Relaxed structures: AgCuPS4

In AgCuPS4, every Ag atom was replaced by Na, K or Au. Each began in the structure of AgCuPS4, and the atoms and the lattice relaxed within its symmetry.

AgCuPS4 (I-4), relaxed in PBEsol (GPAW):
{"group": "I-4", "cell": {"a": 5.827, "c": 8.631}, "sites": [["Ag", "2a", 0, 0, 0], ["Cu", "2b", 0, 0, 0.5], ["P", "2d", 0, 0.5, 0.75], ["S", "8g", 0.2002, 0.269, 0.6302]]}

AgCuPS4 (I-4), relaxed in WC (SIESTA):
{"group": "I-4", "cell": {"a": 5.808, "c": 8.578}, "sites": [["Ag", "2a", 0, 0, 0], ["Cu", "2b", 0, 0, 0.5], ["P", "2d", 0, 0.5, 0.75], ["S", "8g", 0.205, 0.263, 0.6342]]}

NaCuPS4 (I-4), spin-polarized, relaxed in WC (SIESTA) (doubtful):
{"group": "I-4", "cell": {"a": 6.457, "c": 7.394}, "sites": [["Cu", "2b", 0, 0, 0.5], ["Na", "2a", 0, 0, 0], ["P", "2d", 0, 0.5, 0.75], ["S", "8g", 0.1708, 0.2716, 0.6209]]}

KCuPS4 (I-4), spin-polarized, relaxed in WC (SIESTA) (doubtful):
{"group": "I-4", "cell": {"a": 6.835, "c": 7.231}, "sites": [["Cu", "2b", 0, 0, 0.5], ["K", "2a", 0, 0, 0], ["P", "2d", 0, 0.5, 0.75], ["S", "8g", 0.1442, 0.2704, 0.6181]]}

AuCuPS4 (I-4), relaxed in WC (SIESTA):
{"group": "I-4", "cell": {"a": 5.775, "c": 8.551}, "sites": [["Au", "2a", 0, 0, 0], ["Cu", "2b", 0, 0, 0.5], ["P", "2d", 0, 0.5, 0.75], ["S", "8g", 0.2087, 0.2612, 0.635]]}

NaCuPS4 (I-4), held on the lattice of AgCuPS4, relaxed in PBEsol (GPAW):
{"group": "I-4", "cell": {"a": 5.829, "c": 8.622}, "sites": [["Cu", "2b", 0, 0, 0.5], ["Na", "2a", 0, 0, 0], ["P", "2d", 0, 0.5, 0.75], ["S", "8g", 0.1901, 0.2525, 0.6412]]}

NaCuPS4 (I-4), held on the lattice of AgCuPS4, relaxed in WC (SIESTA):
{"group": "I-4", "cell": {"a": 5.808, "c": 8.578}, "sites": [["Cu", "2b", 0, 0, 0.5], ["Na", "2a", 0, 0, 0], ["P", "2d", 0, 0.5, 0.75], ["S", "8g", 0.1958, 0.2463, 0.646]]}
